Relaxed structures: V2MoTe6

In V2MoTe6, every Te atom was replaced by S or Se. Each began in the structure of V2MoTe6, and the atoms and the lattice relaxed within its symmetry.

V2MoS6 (P-6m2), spin-polarized, relaxed in r2SCAN+rVV10 (VASP):
{"group": "P-6m2", "cell": {"a": 3.174, "c": 18.874}, "sites": [["Mo", "1a", 0, 0, 0], ["S", "2g", 0, 0, 0.2466], ["S", "2g", 0, 0, 0.4035], ["S", "2i", "2/3", "1/3", 0.0824], ["V", "2i", "2/3", "1/3", 0.325]]}

V2MoS6 (P-6m2), spin-polarized, relaxed in rev-vdW-DF2 (VASP):
{"group": "P-6m2", "cell": {"a": 3.161, "c": 18.466}, "sites": [["Mo", "1a", 0, 0, 0], ["S", "2g", 0, 0, 0.2469], ["S", "2g", 0, 0, 0.4074], ["S", "2i", "2/3", "1/3", 0.085], ["V", "2i", "2/3", "1/3", 0.3274]]}

V2MoSe6 (P-6m2), spin-polarized, relaxed in r2SCAN+rVV10 (VASP):
{"group": "P-6m2", "cell": {"a": 3.326, "c": 19.963}, "sites": [["Mo", "1a", 0, 0, 0], ["Se", "2g", 0, 0, 0.2455], ["Se", "2g", 0, 0, 0.4045], ["Se", "2i", "2/3", "1/3", 0.0828], ["V", "2i", "2/3", "1/3", 0.325]]}

V2MoSe6 (P-6m2), spin-polarized, relaxed in rev-vdW-DF2 (VASP):
{"group": "P-6m2", "cell": {"a": 3.311, "c": 19.689}, "sites": [["Mo", "1a", 0, 0, 0], ["Se", "2g", 0, 0, 0.2448], ["Se", "2g", 0, 0, 0.4069], ["Se", "2i", "2/3", "1/3", 0.085], ["V", "2i", "2/3", "1/3", 0.3258]]}
